Relaxed structures: AuSn

A uniaxial stress strained AuSn along [11-20]. Positive strain is tensile. The atoms and the rest of the lattice relaxed, so that the only stress is the imposed one.

AuSn (P63/mmc), -2% uniaxial strain along [11-20], relaxed in r2SCAN (VASP):
{"group": "Cmcm", "cell": {"a": 4.272, "b": 7.664, "c": 5.614}, "sites": [["Au", "4a", 0, 0, 0], ["Sn", "4c", 0, 0.3281, 0.25]]}

AuSn (P63/mmc), -2% uniaxial strain along [11-20], relaxed in PBEsol (VASP):
{"group": "Cmcm", "cell": {"a": 4.249, "b": 7.626, "c": 5.551}, "sites": [["Au", "4a", 0, 0, 0], ["Sn", "4c", 0, 0.3282, 0.25]]}

AuSn (P63/mmc), -2% uniaxial strain along [11-20], relaxed in LAK (VASP):
{"group": "Cmcm", "cell": {"a": 4.372, "b": 7.84, "c": 5.812}, "sites": [["Au", "4a", 0, 0, 0], ["Sn", "4c", 0, 0.328, 0.25]]}

AuSn (P63/mmc), -1% uniaxial strain along [11-20], relaxed in r2SCAN (VASP):
{"group": "Cmcm", "cell": {"a": 4.316, "b": 7.61, "c": 5.606}, "sites": [["Au", "4a", 0, 0, 0], ["Sn", "4c", 0, 0.3306, 0.25]]}

AuSn (P63/mmc), -1% uniaxial strain along [11-20], relaxed in PBEsol (VASP):
{"group": "Cmcm", "cell": {"a": 4.293, "b": 7.572, "c": 5.543}, "sites": [["Au", "4a", 0, 0, 0], ["Sn", "4c", 0, 0.3306, 0.25]]}

AuSn (P63/mmc), +1% uniaxial strain along [11-20], relaxed in r2SCAN (VASP):
{"group": "Cmcm", "cell": {"a": 4.403, "b": 7.482, "c": 5.599}, "sites": [["Au", "4a", 0, 0, 0], ["Sn", "4c", 0, 0.3362, 0.75]]}

AuSn (P63/mmc), +1% uniaxial strain along [11-20], relaxed in PBEsol (VASP):
{"group": "Cmcm", "cell": {"a": 4.379, "b": 7.444, "c": 5.537}, "sites": [["Au", "4a", 0, 0, 0], ["Sn", "4c", 0, 0.3361, 0.75]]}

AuSn (P63/mmc), +2% uniaxial strain along [11-20], relaxed in r2SCAN (VASP):
{"group": "Cmcm", "cell": {"a": 4.447, "b": 7.421, "c": 5.598}, "sites": [["Au", "4a", 0, 0, 0], ["Sn", "4c", 0, 0.3388, 0.75]]}

AuSn (P63/mmc), +2% uniaxial strain along [11-20], relaxed in PBEsol (VASP):
{"group": "Cmcm", "cell": {"a": 4.423, "b": 7.381, "c": 5.537}, "sites": [["Au", "4a", 0, 0, 0], ["Sn", "4c", 0, 0.3387, 0.75]]}

AuSn (P63/mmc), +2% uniaxial strain along [11-20], relaxed in LAK (VASP):
{"group": "Cmcm", "cell": {"a": 4.55, "b": 7.612, "c": 5.79}, "sites": [["Au", "4a", 0, 0, 0], ["Sn", "4c", 0, 0.3386, 0.75]]}

AuSn (P63/mmc), +2% uniaxial strain along [11-20], other dimensions held, relaxed in r2SCAN (VASP):
{"group": "Cmcm", "cell": {"a": 4.447, "b": 7.551, "c": 5.6}, "sites": [["Au", "4a", 0, 0, 0], ["Sn", "4c", 0, 0.3361, 0.75]]}

AuSn (P63/mmc), +2% uniaxial strain along [11-20], other dimensions held, relaxed in PBEsol (VASP):
{"group": "Cmcm", "cell": {"a": 4.423, "b": 7.51, "c": 5.539}, "sites": [["Au", "4a", 0, 0, 0], ["Sn", "4c", 0, 0.336, 0.75]]}

AuSn (P63/mmc), +2% uniaxial strain along [11-20], other dimensions held, relaxed in LAK (VASP):
{"group": "Cmcm", "cell": {"a": 4.55, "b": 7.727, "c": 5.8}, "sites": [["Au", "4a", 0, 0, 0], ["Sn", "4c", 0, 0.336, 0.75]]}
